Relaxed structures: AlB5N6

Biaxial strain was applied to AlB5N6 in the (10-10) plane. Positive strain is tensile. Indices refer to the conventional cell of the ordered crystal (P3m1). The atoms and the rest of the lattice relaxed, so that the only stress is the imposed one.

AlB5N6 (P3m1), -1.2% biaxial strain in the (10-10) plane, relaxed in r2SCAN (VASP):
{"group": "Cm", "cell": {"a": 4.598, "b": 2.613, "c": 12.988, "beta": 90.05}, "sites": [["Al", "2a", 0.3341, 0, 0.5012], ["B", "2a", 0.1664, 0.5, 0.6793], ["B", "2a", 0.1671, 0.5, 0.9983], ["B", "2a", 0.1681, 0.5, 0.3176], ["B", "2a", 0.3323, 0, 0.8389], ["B", "2a", 0.3331, 0, 0.1579], ["N", "2a", 0.1649, 0.5, 0.5628], ["N", "2a", 0.1659, 0.5, 0.8794], ["N", "2a", 0.1667, 0.5, 0.1983], ["N", "2a", 0.333, 0, 0.7199], ["N", "2a", 0.3337, 0, 0.0388], ["N", "2a", 0.3347, 0, 0.3577]]}

AlB5N6 (P3m1), -1.2% biaxial strain in the (10-10) plane, relaxed in PBEsol (GPAW):
{"group": "Cm", "cell": {"a": 4.586, "b": 2.606, "c": 13.003, "beta": 90.04}, "sites": [["Al", "2a", 0.3342, 0, 0.5005], ["B", "2a", 0.1663, 0.5, 0.6805], ["B", "2a", 0.167, 0.5, 0.9984], ["B", "2a", 0.1679, 0.5, 0.3167], ["B", "2a", 0.3325, 0, 0.8395], ["B", "2a", 0.3332, 0, 0.1574], ["N", "2a", 0.165, 0.5, 0.5644], ["N", "2a", 0.1658, 0.5, 0.8797], ["N", "2a", 0.1665, 0.5, 0.1975], ["N", "2a", 0.3332, 0, 0.7208], ["N", "2a", 0.3338, 0, 0.0386], ["N", "2a", 0.3347, 0, 0.356]]}

AlB5N6 (P3m1), -2.4% biaxial strain in the (10-10) plane, relaxed in r2SCAN (VASP):
{"group": "Cm", "cell": {"a": 4.616, "b": 2.581, "c": 12.83, "beta": 90.09}, "sites": [["Al", "2a", 0.3348, 0, 0.501], ["B", "2a", 0.1661, 0.5, 0.6793], ["B", "2a", 0.1675, 0.5, 0.9985], ["B", "2a", 0.1695, 0.5, 0.3179], ["B", "2a", 0.3314, 0, 0.8389], ["B", "2a", 0.3328, 0, 0.1581], ["N", "2a", 0.1631, 0.5, 0.5625], ["N", "2a", 0.165, 0.5, 0.8793], ["N", "2a", 0.1665, 0.5, 0.1983], ["N", "2a", 0.3328, 0, 0.7198], ["N", "2a", 0.3342, 0, 0.0388], ["N", "2a", 0.3361, 0, 0.3577]]}

AlB5N6 (P3m1), -2.4% biaxial strain in the (10-10) plane, relaxed in PBEsol (GPAW):
{"group": "Cm", "cell": {"a": 4.604, "b": 2.574, "c": 12.845, "beta": 90.08}, "sites": [["Al", "2a", 0.335, 0, 0.5003], ["B", "2a", 0.1659, 0.5, 0.6805], ["B", "2a", 0.1672, 0.5, 0.9986], ["B", "2a", 0.169, 0.5, 0.317], ["B", "2a", 0.3318, 0, 0.8396], ["B", "2a", 0.3331, 0, 0.1576], ["N", "2a", 0.1632, 0.5, 0.5642], ["N", "2a", 0.1649, 0.5, 0.8796], ["N", "2a", 0.1661, 0.5, 0.1975], ["N", "2a", 0.3332, 0, 0.7206], ["N", "2a", 0.3344, 0, 0.0386], ["N", "2a", 0.3362, 0, 0.356]]}

AlB5N6 (P3m1), -3.6% biaxial strain in the (10-10) plane, relaxed in r2SCAN (VASP):
{"group": "Cm", "cell": {"a": 4.635, "b": 2.55, "c": 12.672, "beta": 90.13}, "sites": [["Al", "2a", 0.3355, 0, 0.501], ["B", "2a", 0.1658, 0.5, 0.6793], ["B", "2a", 0.1679, 0.5, 0.9986], ["B", "2a", 0.1709, 0.5, 0.3182], ["B", "2a", 0.3305, 0, 0.839], ["B", "2a", 0.3326, 0, 0.1583], ["N", "2a", 0.1613, 0.5, 0.5623], ["N", "2a", 0.1641, 0.5, 0.8791], ["N", "2a", 0.1662, 0.5, 0.1983], ["N", "2a", 0.3328, 0, 0.7196], ["N", "2a", 0.3348, 0, 0.0387], ["N", "2a", 0.3376, 0, 0.3577]]}

AlB5N6 (P3m1), -3.6% biaxial strain in the (10-10) plane, relaxed in PBEsol (GPAW):
{"group": "Cm", "cell": {"a": 4.624, "b": 2.543, "c": 12.687, "beta": 90.11}, "sites": [["Al", "2a", 0.3358, 0, 0.5002], ["B", "2a", 0.1656, 0.5, 0.6806], ["B", "2a", 0.1674, 0.5, 0.9988], ["B", "2a", 0.1701, 0.5, 0.3173], ["B", "2a", 0.3311, 0, 0.8397], ["B", "2a", 0.333, 0, 0.1579], ["N", "2a", 0.1613, 0.5, 0.5639], ["N", "2a", 0.1639, 0.5, 0.8794], ["N", "2a", 0.1657, 0.5, 0.1975], ["N", "2a", 0.3333, 0, 0.7204], ["N", "2a", 0.3351, 0, 0.0385], ["N", "2a", 0.3378, 0, 0.356]]}

AlB5N6 (P3m1), -3.6% biaxial strain in the (10-10) plane, other dimensions held, relaxed in r2SCAN (VASP):
{"group": "Cm", "cell": {"a": 4.581, "b": 2.55, "c": 12.672, "beta": 90.0}, "sites": [["Al", "2a", 0.3358, 0, 0.4994], ["B", "2a", 0.1663, 0.5, 0.3205], ["B", "2a", 0.1673, 0.5, 0.0014], ["B", "2a", 0.169, 0.5, 0.6819], ["B", "2a", 0.3316, 0, 0.1609], ["B", "2a", 0.3327, 0, 0.8418], ["N", "2a", 0.163, 0.5, 0.4375], ["N", "2a", 0.1646, 0.5, 0.1208], ["N", "2a", 0.1657, 0.5, 0.8017], ["N", "2a", 0.3335, 0, 0.2803], ["N", "2a", 0.3345, 0, 0.9613], ["N", "2a", 0.336, 0, 0.6425]]}

AlB5N6 (P3m1), -3.6% biaxial strain in the (10-10) plane, other dimensions held, relaxed in PBEsol (GPAW):
{"group": "Cm", "cell": {"a": 4.568, "b": 2.543, "c": 12.687, "beta": 90.0}, "sites": [["Al", "2a", 0.336, 0, 0.5001], ["B", "2a", 0.1661, 0.5, 0.3193], ["B", "2a", 0.1669, 0.5, 0.0013], ["B", "2a", 0.1683, 0.5, 0.6829], ["B", "2a", 0.3321, 0, 0.1602], ["B", "2a", 0.3329, 0, 0.8422], ["N", "2a", 0.1632, 0.5, 0.4358], ["N", "2a", 0.1645, 0.5, 0.1205], ["N", "2a", 0.1653, 0.5, 0.8026], ["N", "2a", 0.3339, 0, 0.2794], ["N", "2a", 0.3347, 0, 0.9615], ["N", "2a", 0.336, 0, 0.6442]]}
